Relaxed structures: Cr2As

Biaxial strain was applied to Cr2As in the (001) plane. Positive strain is tensile. The atoms and the rest of the lattice relaxed, so that the only stress is the imposed one.

Cr2As (P4/nmm), -2% biaxial strain in the (001) plane, spin-polarized, relaxed in LDA (Quantum ESPRESSO):
{"group": "P4/nmm", "origin": 2, "cell": {"a": 3.389, "c": 6.266}, "sites": [["As", "2c", 0.25, 0.25, 0.2893], ["Cr", "2a", 0.25, 0.75, 0], ["Cr", "2c", 0.25, 0.25, 0.6712]]}

Cr2As (P4/nmm), -1% biaxial strain in the (001) plane, spin-polarized, relaxed in LDA (Quantum ESPRESSO):
{"group": "P4/nmm", "origin": 2, "cell": {"a": 3.424, "c": 6.23}, "sites": [["As", "2c", 0.25, 0.25, 0.2883], ["Cr", "2a", 0.25, 0.75, 0], ["Cr", "2c", 0.25, 0.25, 0.6719]]}

Cr2As (P4/nmm), +1% biaxial strain in the (001) plane, spin-polarized, relaxed in LDA (Quantum ESPRESSO):
{"group": "P4/nmm", "origin": 2, "cell": {"a": 3.493, "c": 6.151}, "sites": [["As", "2c", 0.25, 0.25, 0.2862], ["Cr", "2a", 0.25, 0.75, 0], ["Cr", "2c", 0.25, 0.25, 0.6739]]}

Cr2As (P4/nmm), +2% biaxial strain in the (001) plane, spin-polarized, relaxed in LDA (Quantum ESPRESSO):
{"group": "P4/nmm", "origin": 2, "cell": {"a": 3.528, "c": 6.105}, "sites": [["As", "2c", 0.25, 0.25, 0.2852], ["Cr", "2a", 0.25, 0.75, 0], ["Cr", "2c", 0.25, 0.25, 0.6759]]}

Cr2As (P4/nmm), +2% biaxial strain in the (001) plane, other dimensions held, spin-polarized, relaxed in LDA (Quantum ESPRESSO):
{"group": "P4/nmm", "origin": 2, "cell": {"a": 3.528, "c": 6.192}, "sites": [["As", "2c", 0.25, 0.25, 0.2851], ["Cr", "2a", 0.25, 0.75, 0], ["Cr", "2c", 0.25, 0.25, 0.6746]]}
